Relaxed structures: Ag3Zn3Ga2

In Ag3Zn3Ga2, one Zn atom in 12 (site 1 of 2) was replaced by Li or Al. All runs used one cell of 32 atoms, in which the atoms and the lattice relaxed.

Li substituting for Zn (site 1 of 2) in Ag3Zn3Ga2 (Amm2), 1 in 12, relaxed in PBEsol (VASP):
{"group": "Cmm2", "cell": {"a": 9.177, "b": 11.377, "c": 9.512}, "sites": [["Ag", "4c", 0.25, 0.25, 0.6751], ["Ag", "4d", 0.2487, 0.5, 0.1735], ["Ag", "4e", 0, 0.1227, 0.5792], ["Ag", "4e", 0, 0.126, 0.0784], ["Ag", "4e", 0, 0.3733, 0.0782], ["Ag", "4e", 0, 0.3758, 0.5787], ["Ga", "2a", 0, 0, 0.3307], ["Ga", "2b", 0, 0.5, 0.3323], ["Ga", "4c", 0.25, 0.25, 0.1673], ["Ga", "4d", 0.2476, 0.5, 0.6657], ["Ga", "4e", 0, 0.2504, 0.8334], ["Li", "2b", 0, 0.5, 0.8329], ["Zn", "2a", 0, 0, 0.8337], ["Zn", "4e", 0, 0.2497, 0.3347], ["Zn", "8f", 0.2481, 0.381, 0.9179], ["Zn", "8f", 0.2499, 0.1295, 0.4176]]}

Al substituting for Zn (site 1 of 2) in Ag3Zn3Ga2 (Amm2), 1 in 12, relaxed in PBEsol (VASP):
{"group": "Cmm2", "cell": {"a": 9.606, "b": 11.182, "c": 9.352}, "sites": [["Ag", "4c", 0.25, 0.25, 0.6715], ["Ag", "4d", 0.2499, 0.5, 0.172], ["Ag", "4e", 0, 0.1246, 0.5788], ["Ag", "4e", 0, 0.1255, 0.0801], ["Ag", "4e", 0, 0.3745, 0.0781], ["Ag", "4e", 0, 0.3758, 0.5792], ["Al", "2b", 0, 0.5, 0.833], ["Ga", "2a", 0, 0, 0.3309], ["Ga", "2b", 0, 0.5, 0.3305], ["Ga", "4c", 0.25, 0.25, 0.1682], ["Ga", "4d", 0.2473, 0, 0.6683], ["Ga", "4e", 0, 0.2483, 0.8304], ["Zn", "2a", 0, 0, 0.834], ["Zn", "4e", 0, 0.2503, 0.3333], ["Zn", "8f", 0.2477, 0.1237, 0.919], ["Zn", "8f", 0.2498, 0.3733, 0.4188]]}
